Monoclinic BaMgOSe from first principles

This crystal was derived from BaHgOS (Pm; itself made from BaCdO2 by substitution) by replacing S by Se, then replacing Hg by Mg.

How was it computed?
We optimised the atoms and lattice with plane-wave PBE, keeping the symmetry. We then ran the hybrid HSE06 on the result. For comparison we relaxed it with the machine-learned potential SevenNet-l3i5.

Computing times, on virtual CPUs of a shared Intel Xeon (Granite Rapids) server
Method | k-points | One run
PBE | 4×7×2 | 97 s on 1 CPU
r2SCAN | 4×7×2 | 1.8 min on 1 CPU
HSE06 | 2×4×1 | 9.9 min on 1 CPU
SevenNet-l3i5 | n/a | 1 s on 1 CPU
One run is the wall time to compute the 16-atom cell from scratch, at fixed geometry with those k-points, plus any analysis of its bands, orbitals and charges, which differs between methods.

An atom moved by 0.9 Å as the cell relaxed, so its bonds may not be those that it was built with. A machine-learned potential finds that this structure, once disturbed, distorts and gains at least 26 meV per atom.

Where are the atoms?
The crystal is monoclinic (Pm). Its primitive cell in fractional coordinates:
a, b, c = 7.133, 3.908, 13.851 Å; α, β, γ = 90°, 86.32°, 90°
O 0.6208 0.5 0.0386
O 0.4899 0 0.2207
O 0.0597 0.5 0.7126
O 0.9722 0 0.2748
Se 0.7514 0 0.5207
Se 0.2605 0.5 0.4514
Se 0.2212 0 0.9925
Se 0.5828 0.5 0.7657
Ba 0.9185 0 0.8292
Ba 0.1972 0.5 0.1981
Ba 0.3209 0 0.6405
Ba 0.6685 0.5 0.3059
Mg 0.4381 0.5 0.9388
Mg 0.8641 0.5 0.6195
Mg 0.5802 0 0.0861
Mg 0.0538 0 0.4049

What does the calculation predict?
Property | Method and value
Band gap (eV) | PBE gives 1.94, HSE06 gives 2.85
Formation energy (eV/atom) | PBE gives −2.005, SevenNet-l3i5 gives −1.988
Volume per atom (Å³) | PBE gives 24.08, SevenNet-l3i5 gives 24.16
Bulk modulus (GPa) | SevenNet-l3i5 gives 37
Harmonic-mean electron mass (m_e) | PBE gives 0.380

In PBE the gap is direct; the valence edge is mainly Se p.

What is known of its stability?
At 0 K, SevenNet-l3i5 finds no imaginary vibration in a supercell of 32 atoms.